Relaxed structures: CdSnO2

In CdSnO2, every Cd atom was replaced by Mg, Zn or Ge. Each began in the structure of CdSnO2, and the atoms and the lattice relaxed within its symmetry.

CdSnO2 (P4/nmm), unstable to distortion according to a learned potential, relaxed in rev-vdW-DF2 (VASP):
{"group": "P4/nmm", "origin": 2, "cell": {"a": 4.174, "c": 8.217}, "sites": [["Cd", "2c", 0.25, 0.25, 0.0829], ["O", "2a", 0.25, 0.75, 0], ["O", "2b", 0.25, 0.75, 0.5], ["Sn", "2c", 0.25, 0.25, 0.628]]}

MgSnO2 (P4/nmm), held on the lattice of CdSnO2, relaxed in rev-vdW-DF2 (VASP):
{"group": "P4/nmm", "origin": 2, "cell": {"a": 4.174, "c": 8.216}, "sites": [["Mg", "2c", 0.25, 0.25, 0.997], ["O", "2a", 0.25, 0.75, 0], ["O", "2b", 0.25, 0.75, 0.5], ["Sn", "2c", 0.25, 0.25, 0.6248]]}
